NiAgCu2 (R-3m)

The starting structure is that of Cu (Fm-3m), with 1/4 of the Cu replaced by Ag and 1/4 of the Cu replaced by Ni in one ordered arrangement.

The geometry is from PBEsol (VASP, 500 eV cutoff) under symmetry constraints. Single-point runs followed with rSCAN (VASP). Values from the machine-learned potential PET-OMat-S follow a separate relaxation.

Computing times, on virtual CPUs of a shared server
Method | k-points | One run
PBEsol (VASP) | 15×15×15 | 2.9 min on 4 CPUs
rSCAN (VASP) | 15×15×15 | 11 min on 6 CPUs
PET-OMat-S | n/a | under 1 s on 1 CPU
One run is the wall time to compute the 4-atom cell from scratch, at fixed geometry with those k-points, plus any analysis of its bands, orbitals and charges, which differs between methods.

The plasma energy is the unscreened one, from the bands' slopes on the Fermi surface, which was sampled on a fine grid of its own, and not on the k-mesh. It is not the plasmon's energy, which is shifted by transitions between bands. Among metals that have been measured, Drude fits to optical data mostly come within 10% of such values for simple and noble metals. They are up to about 40% lower for transition metals and their compounds, and lower still for strongly correlated ones. The mean over directions is a root mean square. The spins were started parallel, and another order may lie lower.

{"space_group": "R-3m (No. 166, hexagonal axes)", "abc_angstrom": [2.63, 2.63, 25.146], "angles": [90, 90, 120], "sites": [["Ni", "3b", 0, 0, 0.5], ["Cu", "6c", 0, 0, 0.2439], ["Ag", "3a", 0, 0, 0]]}

At 0 K, PET-OMat-S finds no imaginary vibration in a supercell of 64 atoms. In PBEsol it is unstable against its elements.

Property | PBEsol | PET-OMat-S | rSCAN
Formation energy (eV/atom) | 0.122 | 0.124 | n/a
Spin moment per atom (μB) | 0.04 | n/a | 0.07
Volume per atom (Å³) | 12.55 | 13.12 | n/a
Drude plasma energy (mean over directions), in eV | 6.29 | n/a | n/a

It has no band gap in PBEsol, and the states at the Fermi level are mainly Ni d.